Monoclinic Li2CdGeO4 from first principles

This crystal was derived from Li2ZnGeO4 (P-1; itself made from NaNiO2 by substitution) by replacing Zn by Cd.

Method
Quantum ESPRESSO relaxed the cell in PBEsol, with GBRV 1.5 ultrasoft PBEsol pseudopotentials, cutoffs of 45 Ry for the orbitals and 360 Ry for the density, and Gaussian smearing of 0.02 eV. That geometry also served for G0W0@PBEsol (VASP). A copy was also relaxed with the machine-learned potential SevenNet-l3i5.

Computing times, on virtual CPUs of a shared server
Method | k-points | One run
PBEsol (Quantum ESPRESSO) | 9×6×9 | 3.1 min on 2 CPUs
r2SCAN (VASP) | 9×6×9 | not given
HSE06@PBE (GPAW) | 5×3×5 | not given
G0W0@PBEsol (VASP) | 4×3×4 | not given
SevenNet-l3i5 | n/a | under 1 s on 1 CPU
One run is the wall time to compute the 8-atom cell from scratch, at fixed geometry with those k-points, plus any analysis of its bands, orbitals and charges, which differs between methods.

A machine-learned potential finds that this structure, once disturbed, distorts and gains at least 21 meV per atom. The G0W0@PBEsol gap is rough, as its k-mesh is coarse.

Structure
The crystal is monoclinic (C2/m). Its primitive cell in JSON:
{"lattice_angstrom": [[2.9375, 0.1039, -0.0455], [-0.1967, 5.6825, 0.2807], [-1.3656, -0.8349, 4.8871]], "species": ["Li", "Li", "O", "O", "O", "O", "Cd", "Ge"], "fractional": [[0.7336, 0.2012, 0.4672], [0.2664, 0.7988, 0.5328], [0.3877, 0.1111, 0.7754], [0.1131, 0.287, 0.2261], [0.8869, 0.713, 0.7739], [0.6123, 0.8889, 0.2246], [0.5, 0.5, 0.0], [0.0, 0.0, 0.0]]}

Properties
Property | PBEsol | G0W0@PBEsol | SevenNet-l3i5
Band gap (eV) | 2.00 | 3.73 | n/a
Formation energy (eV/atom) | −1.715 | n/a | −1.640
Volume per atom (Å³) | 10.25 | n/a | 10.78
Harmonic-mean electron mass (m_e) | 0.360 | n/a | n/a

In PBEsol the gap is indirect; the valence edge is mainly O p.

Stability
At 0 K, PBEsol finds it unstable against strain.